Computed properties of CoPt2NiAl4 (Cmmm)

This crystal was modelled from RuPt2NiAl4 (Cmmm; itself made from RuAl by substitution) by replacing Ru by Co.

The geometry is from r2SCAN (VASP, 500 eV cutoff) under symmetry constraints.

Computing times, on virtual CPUs of a shared Intel Xeon server
Method | k-points | One run
r2SCAN (VASP) | 8×8×13 | 5.1 min on 8 CPUs
One run is the wall time to compute the 8-atom cell from scratch, at fixed geometry with those k-points, plus any analysis of its bands, orbitals and charges, which differs between methods.

The properties listed below are for a state with no moment on Co or Ni. The density of states is a broadened average over interpolated bands, and can be 20% or more from the value at the Fermi level itself.

Method | Formation energy (eV/atom) | Volume per atom (Å³) | Density of states at E_F (states/eV per atom)
r2SCAN | −0.799 | 12.94 | 0.43

It has no band gap in r2SCAN, and the states at the Fermi level are mainly Co d and Pt d. The machine-learned potential SevenNet-l3i5 has no result, as it relaxes the crystal to another structure.

The crystal is orthorhombic (Cmmm). Its primitive cell in JSON:
{"lattice_angstrom": [[0.0, 3.0623, -5.9555], [0.0, 3.0623, 5.9555], [2.8378, 0.0, 0.0]], "species": ["Al", "Al", "Al", "Al", "Ni", "Co", "Pt", "Pt"], "fractional": [[0.6346, 0.8626, 0.0], [0.1374, 0.3654, 0.0], [0.3654, 0.1374, 0.0], [0.8626, 0.6346, 0.0], [0.0, 0.0, 0.5], [0.5, 0.5, 0.5], [0.749, 0.251, 0.5], [0.251, 0.749, 0.5]]}